Relaxed structures: Ti3Sb

The amount of P in Ti3Sb was varied, by putting it in place of one Sb atom in cells of 32 and 16 atoms. In each cell the atoms and the lattice relaxed.

P substituting for Sb in Ti3Sb (Pm-3n), 12.5% P, relaxed in PBE (Quantum ESPRESSO):
{"group": "Im-3", "cell": {"a": 10.374}, "sites": [["P", "2a", 0, 0, 0], ["Sb", "6b", 0, 0, 0.5], ["Sb", "8c", 0.25, 0.25, 0.25], ["Ti", "24g", 0, 0.236, 0.1207], ["Ti", "24g", 0, 0.25, 0.3734]]}

P substituting for Sb in Ti3Sb (Pm-3n), 25% P, relaxed in PBE (Quantum ESPRESSO):
{"group": "Fm-3", "cell": {"a": 10.318}, "sites": [["P", "4b", 0, 0, 0.5], ["Sb", "4a", 0, 0, 0], ["Sb", "8c", 0.25, 0.25, 0.25], ["Ti", "48h", 0, 0.1227, 0.2664]]}
